Relaxed structures: LiO3

Films of LiO3 with (010) faces were cut to different thicknesses. Each has the bulk's composition, and bare surfaces. The in-plane lattice was held at the bulk's, and all atoms relaxed.

LiO3 (Imm2), relaxed in r2SCAN:
{"group": "Imm2", "cell": {"a": 2.727, "b": 4.978, "c": 5.489}, "sites": [["Li", "2a", 0, 0, 0.0043], ["O", "2a", 0, 0, 0.4958], ["O", "4d", 0, 0.2212, 0.3568]]}

The (010) surface of LiO3 (Imm2), 5.0 Å film, relaxed in r2SCAN:
8
Lattice="5.4888 0 0 0 2.7263 0 0 0 17.6921" pbc="T T F"
O 4.384 1.363 6.577
O 5.36 1.363 7.433
Li 3.047 1.363 8.041
O 4.849 1.363 8.745
O 2.104 0 8.947
Li 0.303 0 9.651
O 2.615 0 10.259
O 1.64 0 11.115

The (010) surface of LiO3 (Imm2), 5.0 Å film, relaxed in PBEsol:
8
Lattice="5.5326 0 0 0 2.7226 0 0 0 17.6921" pbc="T T F"
O 4.401 1.361 6.567
O 5.389 1.361 7.405
Li 3.088 1.361 8.062
O 4.903 1.361 8.731
O 2.136 0 8.961
Li 0.321 0 9.63
O 2.623 0 10.288
O 1.635 0 11.125

The (010) surface of LiO3 (Imm2), 7.5 Å film, relaxed in r2SCAN:
12
Lattice="5.4888 0 0 0 2.7263 0 0 0 20.1793" pbc="T T F"
O 4.377 1.363 6.608
O 5.336 1.363 7.492
Li 2.971 1.363 8.023
O 4.827 1.363 8.758
O 1.985 0 8.972
Li 0.173 0 10.09
O 2.776 0 10.09
O 1.985 0 11.207
O 4.827 1.363 11.421
Li 2.971 1.363 12.156
O 5.336 1.363 12.687
O 4.377 1.363 13.571

The (010) surface of LiO3 (Imm2), 7.5 Å film, relaxed in PBEsol:
12
Lattice="5.5326 0 0 0 2.7226 0 0 0 20.1793" pbc="T T F"
O 4.408 1.361 6.608
O 5.37 1.361 7.487
Li 3.007 1.361 8.024
O 4.867 1.361 8.761
O 2.005 0 8.972
Li 0.169 0 10.09
O 2.793 0 10.09
O 2.005 0 11.207
O 4.867 1.361 11.418
Li 3.007 1.361 12.156
O 5.37 1.361 12.692
O 4.408 1.361 13.571

The (010) surface of LiO3 (Imm2), 9.9 Å film, relaxed in r2SCAN:
16
Lattice="5.4888 0 0 0 2.7263 0 0 0 22.6666" pbc="T T F"
O 4.336 1.363 6.59
O 5.307 1.363 7.46
Li 2.949 1.363 8.028
O 4.808 1.363 8.736
O 1.982 0 8.999
Li 0.128 0 10.019
O 2.775 0 10.125
O 2.018 0 11.217
O 4.762 1.363 11.449
O 0.031 1.363 12.542
Li 2.872 1.363 12.648
O 4.726 1.363 13.667
O 2.064 0 13.93
Li 0.205 0 14.639
O 2.562 0 15.207
O 1.592 0 16.077

The (010) surface of LiO3 (Imm2), 9.9 Å film, relaxed in PBEsol:
16
Lattice="5.5326 0 0 0 2.7226 0 0 0 22.6666" pbc="T T F"
O 4.33 1.361 6.578
O 5.318 1.361 7.426
Li 2.972 1.361 8.046
O 4.849 1.361 8.719
O 2.002 0 9.026
Li 0.141 0 9.985
O 2.811 0 10.145
O 2.073 0 11.246
O 4.84 1.361 11.421
O 0.045 1.361 12.521
Li 2.907 1.361 12.681
O 4.769 1.361 13.641
O 2.083 0 13.948
Li 0.205 0 14.62
O 2.552 0 15.241
O 1.563 0 16.088

The (010) surface of LiO3 (Imm2), 12.4 Å film, relaxed in r2SCAN:
20
Lattice="5.4888 0 0 0 2.7263 0 0 0 25.1538" pbc="T T F"
O 4.352 1.363 6.601
O 5.312 1.363 7.484
Li 2.948 1.363 8.018
O 4.8 1.363 8.752
O 1.972 0 8.98
Li 0.102 0 10.066
O 2.755 0 10.108
O 1.985 0 11.197
O 4.737 1.363 11.474
O 0.011 1.363 12.577
Li 2.819 1.363 12.577
O 4.737 1.363 13.679
O 1.985 0 13.957
O 2.755 0 15.046
Li 0.102 0 15.088
O 1.972 0 16.174
O 4.8 1.363 16.402
Li 2.948 1.363 17.136
O 5.312 1.363 17.67
O 4.352 1.363 18.553

The (010) surface of LiO3 (Imm2), 12.4 Å film, relaxed in PBEsol:
20
Lattice="5.5326 0 0 0 2.7226 0 0 0 25.1538" pbc="T T F"
O 4.374 1.361 6.601
O 5.34 1.361 7.475
Li 2.979 1.361 8.026
O 4.839 1.361 8.753
O 1.99 0 8.984
Li 0.105 0 10.059
O 2.774 0 10.113
O 2.008 0 11.203
O 4.781 1.361 11.473
O 0.01 1.361 12.577
Li 2.853 1.361 12.577
O 4.781 1.361 13.681
O 2.008 0 13.95
O 2.774 0 15.041
Li 0.105 0 15.095
O 1.99 0 16.169
O 4.839 1.361 16.401
Li 2.979 1.361 17.127
O 5.34 1.361 17.679
O 4.374 1.361 18.553
